Computed properties of Bi5GaSe4Te5 (P3m1)

This crystal was built from Bi5SbSe4Te5 (P3m1; itself made from Bi2Te3 by substitution) by replacing Sb by Ga.

The geometry is from r2SCAN+D3(BJ) (VASP, 450 eV cutoff) under symmetry constraints. Single-point runs followed with the hybrid HSE06@PBE (GPAW). Values from PBE+D3(BJ) (VASP) follow a separate relaxation.

Computing times, on virtual CPUs of a shared server
Method | k-points | One run
r2SCAN+D3(BJ) (VASP) | 7×7×1 | not given
r2SCAN+D3(BJ) (GPAW) | 7×7×1 | 12 min on 8 CPUs
PBE+D3(BJ) (VASP) | 7×7×1 | not given
r2SCAN (VASP) | 7×7×1 | not given
HSE06@PBE (GPAW) | 4×4×1 | 2.3 min on 6 CPUs
One run is the wall time to compute the 15-atom cell from scratch, at fixed geometry with those k-points, plus any analysis of its bands, orbitals and charges, which differs between methods.

A machine-learned potential finds that this structure, once disturbed, distorts and gains at least 17 meV per atom. Spin-orbit coupling is left out of the properties listed below, though the crystal holds Bi and Te.

Band gap (eV): r2SCAN+D3(BJ) gives 0.29, HSE06@PBE gives 0.54, PBE+D3(BJ) gives 0.08
Formation energy (eV/atom): r2SCAN+D3(BJ) gives −0.306, PBE+D3(BJ) gives −0.272
Volume per atom (Å³): r2SCAN+D3(BJ) gives 30.89, PBE+D3(BJ) gives 29.83

The tight-binding model GFN1-xTB disagrees on the volume per atom, giving 27.64 Å³.

At 0 K, the machine-learned potential SevenNet-0+D3(BJ) finds it unstable, with imaginary vibration at the zone centre (down to 27i cm⁻¹).

The crystal is trigonal (P3m1). Its primitive cell in extended XYZ format, in Å:
15
Lattice="4.2218 0 0 -2.1109 3.6562 0 0 0 30.0223" pbc="T T T"
Se 2.111 1.219 10.005
Se 2.111 1.219 16.061
Se 0 2.437 13.387
Se 0 2.437 26.475
Ga 0 2.437 8.378
Te 0 0 23.594
Te 0 0 0.063
Te 0 0 7.089
Te 2.111 1.219 3.992
Te 0 2.437 19.671
Bi 0 0 17.567
Bi 0 0 11.886
Bi 2.111 1.219 27.987
Bi 2.111 1.219 21.802
Bi 0 2.437 2.199

Ga has 3 Se at 2.93 and 3 Te at 2.76 Å.